Relaxed structures: Hf3WCo2Ge3

In Hf3WCo2Ge3, every W atom was replaced by V or Mo. Each began in the structure of Hf3WCo2Ge3, and the atoms and the lattice relaxed within its symmetry.

Hf3WCo2Ge3 (Amm2), relaxed in r2SCAN:
{"group": "Amm2", "cell": {"a": 3.675, "b": 11.249, "c": 6.809}, "sites": [["Co", "4d", 0, 0.1226, 0.8747], ["Ge", "2b", 0.5, 0, 0.9733], ["Ge", "4d", 0, 0.1724, 0.5097], ["Hf", "2b", 0.5, 0, 0.5861], ["Hf", "4e", 0.5, 0.2033, 0.2167], ["W", "2a", 0, 0, 0.2385]]}

Hf3WCo2Ge3 (Amm2), relaxed in HSE12s+SOC:
{"group": "Amm2", "cell": {"a": 3.634, "b": 11.76, "c": 6.831}, "sites": [["Co", "4d", 0, 0.1283, 0.8797], ["Ge", "2b", 0.5, 0, 0.9826], ["Ge", "4d", 0, 0.1681, 0.5068], ["Hf", "2b", 0.5, 0, 0.588], ["Hf", "4e", 0.5, 0.1991, 0.2047], ["W", "2a", 0, 0, 0.247]]}

Hf3VCo2Ge3 (Amm2), relaxed in PBEsol:
{"group": "Amm2", "cell": {"a": 3.661, "b": 11.161, "c": 6.674}, "sites": [["Co", "4d", 0, 0.122, 0.8756], ["Ge", "2b", 0.5, 0, 0.9848], ["Ge", "4d", 0, 0.1694, 0.504], ["Hf", "2b", 0.5, 0, 0.588], ["Hf", "4e", 0.5, 0.2068, 0.2152], ["V", "2a", 0, 0, 0.2375]]}

Hf3VCo2Ge3 (Amm2), relaxed in HSE12s+SOC:
{"group": "Amm2", "cell": {"a": 3.601, "b": 11.793, "c": 6.756}, "sites": [["Co", "4d", 0, 0.1284, 0.1185], ["Ge", "2b", 0.5, 0, 0.0078], ["Ge", "4d", 0, 0.1662, 0.4967], ["Hf", "2b", 0.5, 0, 0.4124], ["Hf", "4e", 0.5, 0.1994, 0.7987], ["V", "2a", 0, 0, 0.7519]]}

Hf3MoCo2Ge3 (Amm2), relaxed in PBEsol:
{"group": "Amm2", "cell": {"a": 3.642, "b": 11.201, "c": 6.78}, "sites": [["Co", "4d", 0, 0.1232, 0.8739], ["Ge", "2b", 0.5, 0, 0.9743], ["Ge", "4d", 0, 0.1722, 0.5098], ["Hf", "2b", 0.5, 0, 0.5862], ["Hf", "4e", 0.5, 0.2031, 0.2168], ["Mo", "2a", 0, 0, 0.2386]]}

Hf3MoCo2Ge3 (Amm2), relaxed in HSE06:
{"group": "Amm2", "cell": {"a": 3.652, "b": 11.266, "c": 6.825}, "sites": [["Co", "4d", 0, 0.122, 0.8727], ["Ge", "2b", 0.5, 0, 0.9766], ["Ge", "4d", 0, 0.1729, 0.5089], ["Hf", "2b", 0.5, 0, 0.5879], ["Hf", "4e", 0.5, 0.2025, 0.2162], ["Mo", "2a", 0, 0, 0.2399]]}

Hf3MoCo2Ge3 (Amm2), relaxed in HSE12s+SOC:
{"group": "Amm2", "cell": {"a": 3.606, "b": 11.791, "c": 6.845}, "sites": [["Co", "4d", 0, 0.1286, 0.8788], ["Ge", "2b", 0.5, 0, 0.9836], ["Ge", "4d", 0, 0.1683, 0.5074], ["Hf", "2b", 0.5, 0, 0.588], ["Hf", "4e", 0.5, 0.1981, 0.2045], ["Mo", "2a", 0, 0, 0.2469]]}
